Relaxed structures: Ir2Ni

Biaxial strain was applied to Ir2Ni in the (11-20) plane. Positive strain is tensile. Indices refer to the conventional cell of the ordered crystal (P-3m1). On the cubic axes of the simpler crystal in which Ni and Ir aren't told apart, (11-20) is of the type {110}. The atoms and the rest of the lattice relaxed, so that the only stress is the imposed one.

Ir2Ni (P-3m1), relaxed in N12 (VASP):
{"group": "P-3m1", "cell": {"a": 2.673, "c": 6.326}, "sites": [["Ir", "2d", "1/3", "2/3", 0.3242], ["Ni", "1a", 0, 0, 0]]}

Ir2Ni (P-3m1), relaxed in HSE06 (our DFT code):
{"group": "P-3m1", "cell": {"a": 2.675, "c": 6.295}, "sites": [["Ir", "2d", "1/3", "2/3", 0.3238], ["Ni", "1a", 0, 0, 0]]}

Ir2Ni (P-3m1), relaxed in HSE12s (our DFT code):
{"group": "P-3m1", "cell": {"a": 2.672, "c": 6.256}, "sites": [["Ir", "2d", "1/3", "2/3", 0.3227], ["Ni", "1a", 0, 0, 0]]}

Ir2Ni (P-3m1), -1.5% biaxial strain in the (11-20) plane, relaxed in r2SCAN (our DFT code):
{"group": "C2/m", "cell": {"a": 4.574, "b": 2.708, "c": 6.239, "beta": 90.0}, "sites": [["Ir", "4i", 0.1665, 0.5, 0.6769], ["Ni", "2a", 0, 0, 0]]}

Ir2Ni (P-3m1), -1.5% biaxial strain in the (11-20) plane, relaxed in PBEsol (VASP):
{"group": "C2/m", "cell": {"a": 4.557, "b": 2.698, "c": 6.231, "beta": 90.0}, "sites": [["Ir", "4i", 0.1667, 0.5, 0.6762], ["Ni", "2a", 0, 0, 0]]}

Ir2Ni (P-3m1), -1.5% biaxial strain in the (11-20) plane, relaxed in N12 (VASP):
{"group": "C2/m", "cell": {"a": 4.56, "b": 2.701, "c": 6.231, "beta": 90.0}, "sites": [["Ir", "4i", 0.1666, 0.5, 0.6765], ["Ni", "2a", 0, 0, 0]]}

Ir2Ni (P-3m1), -1.5% biaxial strain in the (11-20) plane, relaxed in r2SCAN+rVV10 (our DFT code):
{"group": "C2/m", "cell": {"a": 4.56, "b": 2.7, "c": 6.219, "beta": 90.0}, "sites": [["Ir", "4i", 0.1665, 0.5, 0.677], ["Ni", "2a", 0, 0, 0]]}

Ir2Ni (P-3m1), -1.5% biaxial strain in the (11-20) plane, relaxed in HSE06 (our DFT code):
{"group": "C2/m", "cell": {"a": 4.563, "b": 2.7, "c": 6.201, "beta": 90.0}, "sites": [["Ir", "4i", 0.1663, 0.5, 0.6769], ["Ni", "2a", 0, 0, 0]]}

Ir2Ni (P-3m1), -1.5% biaxial strain in the (11-20) plane, relaxed in HSE12s (our DFT code):
{"group": "C2/m", "cell": {"a": 4.558, "b": 2.696, "c": 6.162, "beta": 90.0}, "sites": [["Ir", "4i", 0.1659, 0.5, 0.6779], ["Ni", "2a", 0, 0, 0]]}

Ir2Ni (P-3m1), -0.75% biaxial strain in the (11-20) plane, relaxed in r2SCAN (our DFT code):
{"group": "C2/m", "cell": {"a": 4.608, "b": 2.694, "c": 6.287, "beta": 90.0}, "sites": [["Ir", "4i", 0.1666, 0.5, 0.6766], ["Ni", "2a", 0, 0, 0]]}

Ir2Ni (P-3m1), -0.75% biaxial strain in the (11-20) plane, relaxed in PBEsol (VASP):
{"group": "C2/m", "cell": {"a": 4.591, "b": 2.684, "c": 6.278, "beta": 90.0}, "sites": [["Ir", "4i", 0.1667, 0.5, 0.6759], ["Ni", "2a", 0, 0, 0]]}

Ir2Ni (P-3m1), -0.75% biaxial strain in the (11-20) plane, relaxed in N12 (VASP):
{"group": "C2/m", "cell": {"a": 4.595, "b": 2.686, "c": 6.278, "beta": 90.0}, "sites": [["Ir", "4i", 0.1666, 0.5, 0.6762], ["Ni", "2a", 0, 0, 0]]}

Ir2Ni (P-3m1), -0.75% biaxial strain in the (11-20) plane, relaxed in r2SCAN+rVV10 (our DFT code):
{"group": "C2/m", "cell": {"a": 4.595, "b": 2.686, "c": 6.266, "beta": 90.0}, "sites": [["Ir", "4i", 0.1666, 0.5, 0.6767], ["Ni", "2a", 0, 0, 0]]}

Ir2Ni (P-3m1), -0.75% biaxial strain in the (11-20) plane, relaxed in HSE06 (our DFT code):
{"group": "C2/m", "cell": {"a": 4.598, "b": 2.687, "c": 6.248, "beta": 90.0}, "sites": [["Ir", "4i", 0.1665, 0.5, 0.6766], ["Ni", "2a", 0, 0, 0]]}

Ir2Ni (P-3m1), -0.75% biaxial strain in the (11-20) plane, relaxed in HSE12s (our DFT code):
{"group": "C2/m", "cell": {"a": 4.593, "b": 2.683, "c": 6.209, "beta": 90.0}, "sites": [["Ir", "4i", 0.1662, 0.5, 0.6776], ["Ni", "2a", 0, 0, 0]]}

Ir2Ni (P-3m1), +0.75% biaxial strain in the (11-20) plane, relaxed in r2SCAN (our DFT code):
{"group": "C2/m", "cell": {"a": 4.678, "b": 2.669, "c": 6.382, "beta": 90.0}, "sites": [["Ir", "4i", 0.1667, 0.5, 0.6759], ["Ni", "2a", 0, 0, 0]]}

Ir2Ni (P-3m1), +0.75% biaxial strain in the (11-20) plane, relaxed in PBEsol (VASP):
{"group": "C2/m", "cell": {"a": 4.661, "b": 2.659, "c": 6.373, "beta": 90.0}, "sites": [["Ir", "4i", 0.1666, 0.5, 0.675], ["Ni", "2a", 0, 0, 0]]}

Ir2Ni (P-3m1), +0.75% biaxial strain in the (11-20) plane, relaxed in N12 (VASP):
{"group": "C2/m", "cell": {"a": 4.664, "b": 2.661, "c": 6.373, "beta": 90.0}, "sites": [["Ir", "4i", 0.1667, 0.5, 0.6754], ["Ni", "2a", 0, 0, 0]]}

Ir2Ni (P-3m1), +0.75% biaxial strain in the (11-20) plane, relaxed in r2SCAN+rVV10 (our DFT code):
{"group": "C2/m", "cell": {"a": 4.664, "b": 2.661, "c": 6.361, "beta": 90.0}, "sites": [["Ir", "4i", 0.1667, 0.5, 0.6759], ["Ni", "2a", 0, 0, 0]]}

Ir2Ni (P-3m1), +0.75% biaxial strain in the (11-20) plane, relaxed in HSE06 (our DFT code):
{"group": "C2/m", "cell": {"a": 4.667, "b": 2.664, "c": 6.342, "beta": 90.0}, "sites": [["Ir", "4i", 0.1668, 0.5, 0.6758], ["Ni", "2a", 0, 0, 0]]}

Ir2Ni (P-3m1), +0.75% biaxial strain in the (11-20) plane, relaxed in HSE12s (our DFT code):
{"group": "C2/m", "cell": {"a": 4.662, "b": 2.661, "c": 6.303, "beta": 90.0}, "sites": [["Ir", "4i", 0.1673, 0.5, 0.6769], ["Ni", "2a", 0, 0, 0]]}

Ir2Ni (P-3m1), +1.5% biaxial strain in the (11-20) plane, relaxed in r2SCAN (our DFT code):
{"group": "C2/m", "cell": {"a": 4.713, "b": 2.657, "c": 6.429, "beta": 90.0}, "sites": [["Ir", "4i", 0.1668, 0.5, 0.6755], ["Ni", "2a", 0, 0, 0]]}

Ir2Ni (P-3m1), +1.5% biaxial strain in the (11-20) plane, relaxed in PBEsol (VASP):
{"group": "C2/m", "cell": {"a": 4.695, "b": 2.648, "c": 6.421, "beta": 90.0}, "sites": [["Ir", "4i", 0.1665, 0.5, 0.6746], ["Ni", "2a", 0, 0, 0]]}

Ir2Ni (P-3m1), +1.5% biaxial strain in the (11-20) plane, relaxed in N12 (VASP):
{"group": "C2/m", "cell": {"a": 4.699, "b": 2.649, "c": 6.42, "beta": 90.0}, "sites": [["Ir", "4i", 0.1667, 0.5, 0.6751], ["Ni", "2a", 0, 0, 0]]}

Ir2Ni (P-3m1), +1.5% biaxial strain in the (11-20) plane, relaxed in r2SCAN+rVV10 (our DFT code):
{"group": "C2/m", "cell": {"a": 4.699, "b": 2.65, "c": 6.408, "beta": 90.0}, "sites": [["Ir", "4i", 0.1667, 0.5, 0.6756], ["Ni", "2a", 0, 0, 0]]}

Ir2Ni (P-3m1), +1.5% biaxial strain in the (11-20) plane, relaxed in HSE06 (our DFT code):
{"group": "C2/m", "cell": {"a": 4.702, "b": 2.653, "c": 6.39, "beta": 90.0}, "sites": [["Ir", "4i", 0.167, 0.5, 0.6754], ["Ni", "2a", 0, 0, 0]]}

Ir2Ni (P-3m1), +1.5% biaxial strain in the (11-20) plane, relaxed in HSE12s (our DFT code):
{"group": "C2/m", "cell": {"a": 4.697, "b": 2.651, "c": 6.35, "beta": 90.0}, "sites": [["Ir", "4i", 0.1682, 0.5, 0.6767], ["Ni", "2a", 0, 0, 0]]}

Ir2Ni (P-3m1), +1.5% biaxial strain in the (11-20) plane, other dimensions held, relaxed in r2SCAN (our DFT code):
{"group": "C2/m", "cell": {"a": 4.713, "b": 2.681, "c": 6.429, "beta": 90.0}, "sites": [["Ir", "4i", 0.1667, 0.5, 0.6754], ["Ni", "2a", 0, 0, 0]]}

Ir2Ni (P-3m1), +1.5% biaxial strain in the (11-20) plane, other dimensions held, relaxed in PBEsol (VASP):
{"group": "C2/m", "cell": {"a": 4.695, "b": 2.671, "c": 6.421, "beta": 90.0}, "sites": [["Ir", "4i", 0.1665, 0.5, 0.6745], ["Ni", "2a", 0, 0, 0]]}

Ir2Ni (P-3m1), +1.5% biaxial strain in the (11-20) plane, other dimensions held, relaxed in N12 (VASP):
{"group": "C2/m", "cell": {"a": 4.699, "b": 2.673, "c": 6.42, "beta": 90.0}, "sites": [["Ir", "4i", 0.1666, 0.5, 0.6749], ["Ni", "2a", 0, 0, 0]]}

Ir2Ni (P-3m1), +1.5% biaxial strain in the (11-20) plane, other dimensions held, relaxed in r2SCAN+rVV10 (our DFT code):
{"group": "C2/m", "cell": {"a": 4.699, "b": 2.673, "c": 6.408, "beta": 90.0}, "sites": [["Ir", "4i", 0.1667, 0.5, 0.6755], ["Ni", "2a", 0, 0, 0]]}

Ir2Ni (P-3m1), +1.5% biaxial strain in the (11-20) plane, other dimensions held, relaxed in HSE06 (our DFT code):
{"group": "C2/m", "cell": {"a": 4.702, "b": 2.674, "c": 6.39, "beta": 90.0}, "sites": [["Ir", "4i", 0.1669, 0.5, 0.6753], ["Ni", "2a", 0, 0, 0]]}

Ir2Ni (P-3m1), +1.5% biaxial strain in the (11-20) plane, other dimensions held, relaxed in HSE12s (our DFT code):
{"group": "C2/m", "cell": {"a": 4.697, "b": 2.672, "c": 6.35, "beta": 90.0}, "sites": [["Ir", "4i", 0.1676, 0.5, 0.6766], ["Ni", "2a", 0, 0, 0]]}
